Relaxed structures: Co4N

In Co4N, a fraction x of the Co atoms was replaced by Pd. Every composition used one cell of 10 atoms with 8 of these sites, and the atoms and the lattice relaxed.

Co2Pd2N (P4/mmm), spin-polarized, relaxed in PBE (VASP):
{"group": "P4/mmm", "cell": {"a": 3.801, "c": 4.173}, "sites": [["Co", "2e", 0, 0.5, 0.5], ["N", "1d", 0.5, 0.5, 0.5], ["Pd", "1a", 0, 0, 0], ["Pd", "1c", 0.5, 0.5, 0]]}

CoPd3N (P4/mmm), spin-polarized, relaxed in PBE (VASP):
{"group": "P4/mmm", "cell": {"a": 4.239, "c": 3.635}, "sites": [["Co", "1c", 0.5, 0.5, 0], ["N", "1d", 0.5, 0.5, 0.5], ["Pd", "1a", 0, 0, 0], ["Pd", "2e", 0, 0.5, 0.5]]}

Pd4N (Pm-3m), relaxed in PBE (VASP):
{"group": "Pm-3m", "cell": {"a": 4.123}, "sites": [["N", "1b", 0.5, 0.5, 0.5], ["Pd", "1a", 0, 0, 0], ["Pd", "3c", 0, 0.5, 0.5]]}
